Relaxed structures: CsNaS

In CsNaS, every Na atom was replaced by Li or Rb. Each began in the structure of CsNaS, and the atoms and the lattice relaxed within its symmetry.

CsNaS (P63/mmc), relaxed in LDA (GPAW):
{"group": "P6_3/mmc", "cell": {"a": 4.662, "c": 9.407}, "sites": [["Cs", "2a", 0, 0, 0], ["Na", "2c", "1/3", "2/3", 0.25], ["S", "2d", "1/3", "2/3", 0.75]]}

CsNaS (P63/mmc), relaxed in r2SCAN (VASP):
{"group": "P6_3/mmc", "cell": {"a": 4.75, "c": 9.93}, "sites": [["Cs", "2a", 0, 0, 0], ["Na", "2c", "1/3", "2/3", 0.25], ["S", "2d", "1/3", "2/3", 0.75]]}

CsLiS (P63/mmc), relaxed in LDA (GPAW):
{"group": "P6_3/mmc", "cell": {"a": 4.178, "c": 10.172}, "sites": [["Cs", "2a", 0, 0, 0], ["Li", "2c", "1/3", "2/3", 0.25], ["S", "2d", "1/3", "2/3", 0.75]]}

CsRbS (P63/mmc), unstable to distortion according to a learned potential, relaxed in LDA (GPAW):
{"group": "P6_3/mmc", "cell": {"a": 5.469, "c": 7.299}, "sites": [["Cs", "2a", 0, 0, 0], ["Rb", "2c", "1/3", "2/3", 0.25], ["S", "2d", "1/3", "2/3", 0.75]]}

CsRbS (P63/mmc), unstable to distortion according to a learned potential, relaxed in r2SCAN (VASP):
{"group": "P6_3/mmc", "cell": {"a": 5.638, "c": 7.746}, "sites": [["Cs", "2a", 0, 0, 0], ["Rb", "2c", "1/3", "2/3", 0.25], ["S", "2d", "1/3", "2/3", 0.75]]}
